Computed properties of InGa7P6As2 (Cm)

The starting structure is that of GaP (F-43m), with 1/8 of the Ga replaced by In and 1/4 of the P replaced by As in one ordered arrangement.

We optimised the atoms and lattice with plane-wave HSE06, keeping the symmetry. For comparison we relaxed it with the machine-learned potential PET-OMat-S and PBEsol.

Computing times, on virtual CPUs of a shared AMD EPYC server
Method | k-points | One run
HSE06 | 6×4×6 | 8.7 min on 8 CPUs
PBEsol | 6×4×6 | 3 min on 2 CPUs
r2SCAN | 6×4×6 | 4.5 min on 4 CPUs
r2SCAN+rVV10 | 6×4×6 | 3 min on 2 CPUs
B3LYP | 3×2×3 | 2.9 min on 2 CPUs
PET-OMat-S | n/a | under 1 s on 1 CPU
One run is the wall time to compute the 16-atom cell from scratch, at fixed geometry with those k-points, plus any analysis of its bands, orbitals and charges, which differs between methods. Semilocal runs correct the energies, forces and stresses of B3LYP for a coarse k-mesh, and a single run's time leaves them out.

The formation energy's elemental references include orthorhombic P. The hardness isn't simulated, but is estimated as 0.151 times the shear modulus, by Teter's empirical rule. In tests on known covalent crystals, that was typically within 20% of the measured hardness, and at times 50% off. It leaves out the hardening of real samples by alloying, dopants and other defects.

The crystal is monoclinic (Cm). Its primitive cell in fractional coordinates:
a, b, c = 3.94, 6.828, 13.074 Å; α, β, γ = 95.02°, 81.33°, 90°
P 0.5977 0.468 0.8046
P 0.0919 0.9694 0.8163
P 0.343 0.2181 0.3141
P 0.9647 0.3302 0.0707
P 0.8463 0.7182 0.3074
P 0.4671 0.8587 0.0658
Ga 0.9989 0.0006 0.0022
Ga 0.1251 0.6285 0.7499
Ga 0.7543 0.7491 0.4914
Ga 0.375 0.878 0.25
Ga 0.6232 0.1226 0.7536
Ga 0.2512 0.2489 0.4976
Ga 0.8731 0.3721 0.2538
As 0.7187 0.0908 0.5626
As 0.2204 0.596 0.5591
In 0.4995 0.5007 0.001

In has 4 P at 2.50 to 2.53 Å.

At 0 K, PBEsol finds no imaginary vibration at the zone centre.

Method | Formation energy (eV/atom) | Bulk modulus (GPa) | Vickers hardness estimate (GPa) | Shear modulus (GPa)
HSE06 | −0.465 | n/a | n/a | n/a
PET-OMat-S | −0.360 | 68 | 6.3 | 42
PBEsol | −0.345 | 78 | 7.1 | 47